Relaxed structures: Hf4GaGeC2

In Hf4GaGeC2, one Hf atom in 16 (site 2 of 2) was replaced by Y or Zr. All runs used one cell of 32 atoms, in which the atoms and the lattice relaxed.

Y substituting for Hf (site 2 of 2) in Hf4GaGeC2 (P-6m2), 1 in 16, relaxed in r2SCAN:
{"group": "P3m1", "cell": {"a": 6.624, "c": 13.69}, "sites": [["C", "1c", "2/3", "1/3", 0.2558], ["C", "1c", "2/3", "1/3", 0.744], ["C", "3d", 0.166, 0.332, 0.7468], ["C", "3d", 0.1699, 0.3398, 0.2569], ["Ga", "1b", "1/3", "2/3", 0.0014], ["Ga", "3d", 0.3827, 0.1913, 0.9972], ["Ge", "1a", 0, 0, 0.5006], ["Ge", "3d", 0.5012, 0.0025, 0.5007], ["Hf", "1a", 0, 0, 0.8401], ["Hf", "1b", "1/3", "2/3", 0.3492], ["Hf", "1b", "1/3", "2/3", 0.6546], ["Hf", "3d", 0.0005, 0.5002, 0.8352], ["Hf", "3d", 0.0009, 0.5004, 0.1658], ["Hf", "3d", 0.331, 0.1655, 0.3448], ["Hf", "3d", 0.3322, 0.1661, 0.6556], ["Y", "1a", 0, 0, 0.1454]]}

Y substituting for Hf (site 2 of 2) in Hf4GaGeC2 (P-6m2), 1 in 16, relaxed in PBEsol:
{"group": "P3m1", "cell": {"a": 6.562, "c": 13.679}, "sites": [["C", "1c", "2/3", "1/3", 0.2552], ["C", "1c", "2/3", "1/3", 0.7446], ["C", "3d", 0.166, 0.332, 0.7469], ["C", "3d", 0.1696, 0.3392, 0.2565], ["Ga", "1b", "1/3", "2/3", 0.0013], ["Ga", "3d", 0.3789, 0.1894, 0.9972], ["Ge", "1a", 0, 0, 0.5006], ["Ge", "3d", 0.5012, 0.0023, 0.5007], ["Hf", "1a", 0, 0, 0.8396], ["Hf", "1b", "1/3", "2/3", 0.3485], ["Hf", "1b", "1/3", "2/3", 0.6551], ["Hf", "3d", 0.0005, 0.5002, 0.8351], ["Hf", "3d", 0.0008, 0.5004, 0.1659], ["Hf", "3d", 0.3313, 0.1657, 0.3445], ["Hf", "3d", 0.3324, 0.1662, 0.656], ["Y", "1a", 0, 0, 0.1469]]}

Zr substituting for Hf (site 2 of 2) in Hf4GaGeC2 (P-6m2), 1 in 16, relaxed in r2SCAN:
{"group": "P3m1", "cell": {"a": 6.588, "c": 13.677}, "sites": [["C", "1c", "2/3", "1/3", 0.2541], ["C", "1c", "2/3", "1/3", 0.7458], ["C", "3d", 0.1664, 0.3327, 0.7468], ["C", "3d", 0.1675, 0.335, 0.2541], ["Ga", "1b", "1/3", "2/3", 0.0001], ["Ga", "3d", 0.3488, 0.1744, 0.9994], ["Ge", "1a", 0, 0, 0.5], ["Ge", "3d", 0.5005, 0.0011, 0.5002], ["Hf", "1a", 0, 0, 0.8392], ["Hf", "1b", "1/3", "2/3", 0.3455], ["Hf", "1b", "1/3", "2/3", 0.6551], ["Hf", "3d", 0.0003, 0.5001, 0.1632], ["Hf", "3d", 0.3326, 0.1663, 0.3445], ["Hf", "3d", 0.3328, 0.1664, 0.6555], ["Hf", "3d", 0.5, 0, 0.8367], ["Zr", "1a", 0, 0, 0.1594]]}

Zr substituting for Hf (site 2 of 2) in Hf4GaGeC2 (P-6m2), 1 in 16, relaxed in PBEsol:
{"group": "P3m1", "cell": {"a": 6.529, "c": 13.654}, "sites": [["C", "1c", "2/3", "1/3", 0.2534], ["C", "1c", "2/3", "1/3", 0.7465], ["C", "3d", 0.1664, 0.3329, 0.747], ["C", "3d", 0.1674, 0.3348, 0.2536], ["Ga", "1b", "1/3", "2/3", 0], ["Ga", "3d", 0.3439, 0.172, 0.9995], ["Ge", "1a", 0, 0, 0.5], ["Ge", "3d", 0.5005, 0.001, 0.5001], ["Hf", "1a", 0, 0, 0.8386], ["Hf", "1b", "1/3", "2/3", 0.345], ["Hf", "1b", "1/3", "2/3", 0.6556], ["Hf", "3d", 0, 0.5, 0.8369], ["Hf", "3d", 0.0003, 0.5001, 0.163], ["Hf", "3d", 0.3329, 0.1664, 0.3441], ["Hf", "3d", 0.333, 0.1665, 0.6559], ["Zr", "1a", 0, 0, 0.1602]]}
